NbRu5C4 (P4/mmm)

This crystal was derived from NbRu5Si4 (P4/mmm) by replacing Si by C.

Method
Structure relaxed by r2SCAN in our DFT code. Relaxed separately: the hybrid HSE06 (our DFT code), PBEsol (our DFT code) and the machine-learned potential PET-OMat-S.

Computing times, on virtual CPUs of a shared AMD EPYC server
Method | k-points | One run
r2SCAN (our DFT code) | 11×11×2 | 36 s on 1 CPU
r2SCAN (VASP) | 11×11×2 | not given
PBEsol (our DFT code) | 11×11×2 | 18 s on 1 CPU
r2SCAN+SOC (our DFT code) | 11×11×2 | 61 s on 1 CPU
HSE06 (our DFT code) | 10×10×2 | 37 s on 4 CPUs
PET-OMat-S | n/a | under 1 s on 1 CPU
One run is the wall time to compute the 10-atom cell from scratch, at fixed geometry with those k-points, plus any analysis of its bands, orbitals and charges, which differs between methods.

A machine-learned potential finds that this structure, once disturbed, distorts and gains at least 415 meV per atom. The formation energy's elemental references include diamond-cubic C. HSE06 tends to make a metal's bands too wide and its moments too large, so a GGA is often nearer to measurement. The density of states is a broadened average over interpolated bands, and can be 20% or more from the value at the Fermi level itself.

Structure
The crystal is tetragonal (P4/mmm). Its primitive cell in POSCAR format:
NbRu5C4
1.0
2.7007 0 0
0 2.7007 0
0 0 15.0187
C Nb Ru
4 1 5
Direct
0 0 0.1998
0 0 0.8002
0 0 0.3977
0 0 0.6023
0 0 0
0.5 0.5 0.5
0.5 0.5 0.1473
0.5 0.5 0.8527
0.5 0.5 0.33
0.5 0.5 0.67

Properties
Property | r2SCAN | HSE06 | PBEsol | PET-OMat-S
Formation energy (eV/atom) | 0.749 | 0.779 | 0.714 | 0.743
Volume per atom (Å³) | 10.95 | 10.64 | 10.64 | 11.00
Density of states at E_F (states/eV per atom) | 0.59 | 0.51 | 0.62 | n/a
Highest phonon at Γ (cm⁻¹) | n/a | n/a | 532 | 527

It has no band gap in r2SCAN, and the states at the Fermi level are mainly Ru d. It has none in HSE06 either. With 15×15×3 k-points in place of 11×11×2, r2SCAN gives a density of states at E_F of 0.66 states/eV per atom.

Stability
At 0 K, PBEsol finds it unstable, with imaginary vibration at the zone centre (down to 173i cm⁻¹). In r2SCAN it is unstable against its elements.